Relaxed structures: Ga2AlBAs4

In Ga2AlBAs4, one Al atom in 9 was replaced by Ge or Cd. All runs used one cell of 72 atoms, in which the atoms and the lattice relaxed.

Ge substituting for Al in Ga2AlBAs4 (P3m1), 1 in 9, relaxed in PBEsol:
{"group": "R3m", "cell": {"a": 11.531, "c": 38.323}, "sites": [["Al", "3a", 0, 0, 0.3856], ["Al", "3a", 0, 0, 0.7184], ["Al", "18c", 0.003, 0.3355, 0.3856], ["As", "3a", 0, 0, 0.1151], ["As", "3a", 0, 0, 0.2903], ["As", "3a", 0, 0, 0.4493], ["As", "3a", 0, 0, 0.6238], ["As", "3a", 0, 0, 0.7822], ["As", "3a", 0, 0, 0.9576], ["As", "9b", 0.1061, 0.553, 0.6944], ["As", "9b", 0.1106, 0.2212, 0.3611], ["As", "9b", 0.1108, 0.2217, 0.2025], ["As", "9b", 0.1108, 0.2217, 0.8698], ["As", "9b", 0.111, 0.222, 0.6942], ["As", "9b", 0.111, 0.5555, 0.2032], ["As", "18c", 0.0007, 0.3338, 0.957], ["As", "18c", 0.0012, 0.334, 0.4492], ["B", "9b", 0.1089, 0.5545, 0.6397], ["B", "9b", 0.1106, 0.5553, 0.3062], ["B", "9b", 0.1111, 0.5555, 0.9731], ["Ga", "3a", 0, 0, 0.2263], ["Ga", "3a", 0, 0, 0.56], ["Ga", "3a", 0, 0, 0.8936], ["Ga", "9b", 0.1095, 0.5548, 0.8056], ["Ga", "9b", 0.1107, 0.2214, 0.8064], ["Ga", "9b", 0.1109, 0.2218, 0.4732], ["Ga", "18c", 0.0006, 0.3338, 0.893], ["Ge", "3a", 0, 0, 0.0504]]}

Cd substituting for Al in Ga2AlBAs4 (P3m1), 1 in 9, relaxed in PBEsol:
{"group": "R3m", "cell": {"a": 11.495, "c": 38.604}, "sites": [["Al", "3a", 0, 0, 0.6146], ["Al", "3a", 0, 0, 0.9483], ["Al", "18c", 0.0015, 0.334, 0.9481], ["As", "3a", 0, 0, 0.0432], ["As", "3a", 0, 0, 0.213], ["As", "3a", 0, 0, 0.3767], ["As", "3a", 0, 0, 0.5511], ["As", "3a", 0, 0, 0.7099], ["As", "3a", 0, 0, 0.8848], ["As", "9b", 0.2192, 0.4384, 0.9737], ["As", "9b", 0.2213, 0.4427, 0.7962], ["As", "9b", 0.2218, 0.4436, 0.6391], ["As", "9b", 0.2218, 0.1109, 0.7979], ["As", "9b", 0.2221, 0.4441, 0.3056], ["As", "9b", 0.2221, 0.4442, 0.1308], ["As", "18c", 0.0005, 0.3336, 0.3768], ["As", "18c", 0.0016, 0.3343, 0.8846], ["B", "9b", 0.2209, 0.4418, 0.0269], ["B", "9b", 0.222, 0.444, 0.3597], ["B", "9b", 0.2221, 0.4442, 0.6932], ["Cd", "3a", 0, 0, 0.2778], ["Ga", "3a", 0, 0, 0.107], ["Ga", "3a", 0, 0, 0.4403], ["Ga", "3a", 0, 0, 0.7738], ["Ga", "9b", 0.2215, 0.4431, 0.859], ["Ga", "9b", 0.2219, 0.4439, 0.1941], ["Ga", "9b", 0.2219, 0.4439, 0.5278], ["Ga", "18c", 0.0014, 0.3334, 0.4402]]}
